Computed properties of Zn8S4Se3Te (P3m1)

The starting structure is that of ZnS (P6_3mc), with 1/8 of the S replaced by Te and 3/8 of the S replaced by Se in one ordered arrangement.

Method
VASP relaxed the cell in r2SCAN, with PBE PAW potentials (S, Zn, Se, Te), a 450 eV cutoff, Gaussian smearing of 0.02 eV. That geometry also served for the hybrid B3LYP (VASP). A copy was also relaxed with PBE (VASP).

Computing times, on virtual CPUs of a shared server
Method | k-points | One run
r2SCAN (VASP) | 8×8×1 | not given
r2SCAN (GPAW) | 8×8×1 | 21 min on 8 CPUs
PBE (VASP) | 8×8×1 | not given
GLLB-SC (GPAW) | 8×8×1 | 1.9 min on 2 CPUs
B3LYP (VASP) | 4×4×1 | not given
One run is the wall time to compute the 16-atom cell from scratch, at fixed geometry with those k-points, plus any analysis of its bands, orbitals and charges, which differs between methods.

Spin-orbit coupling is left out of the properties listed below, though the crystal holds Te. The formation energy's elemental references include the S8 molecule.

Structure
The crystal is trigonal (P3m1). Its primitive cell in extended XYZ format, in Å:
16
Lattice="3.9486 0 0 -1.9743 3.4196 0 0 0 25.8291" pbc="T T T"
S 1.974 1.14 25.288
S 0 2.28 5.803
S 1.974 1.14 8.861
S 0 2.28 11.907
Zn 0 2.28 19.224
Zn 0 2.28 3.47
Zn 0 0 0.157
Zn 1.974 1.14 22.975
Zn 1.974 1.14 6.518
Zn 0 2.28 9.567
Zn 0 0 12.609
Zn 1.974 1.14 15.915
Se 0 0 15.064
Se 1.974 1.14 18.364
Se 0 0 2.614
Te 0 2.28 21.851

Properties
Property | Method and value
Band gap (eV) | r2SCAN gives 0.76, B3LYP gives 1.56, PBE gives 0.17
Formation energy (eV/atom) | r2SCAN gives −0.844, PBE gives −0.691
Volume per atom (Å³) | r2SCAN gives 21.80, PBE gives 22.55
Harmonic-mean electron mass (m_e) | r2SCAN gives 0.159
Harmonic-mean hole mass (m_e) | r2SCAN gives 0.33

In r2SCAN the gap is direct; the valence edge is mainly Te p; the conduction edge is mainly Zn s and S s.

Stability
At 0 K, the machine-learned potential MACE-MPA-0 finds no imaginary vibration in a supercell of 64 atoms.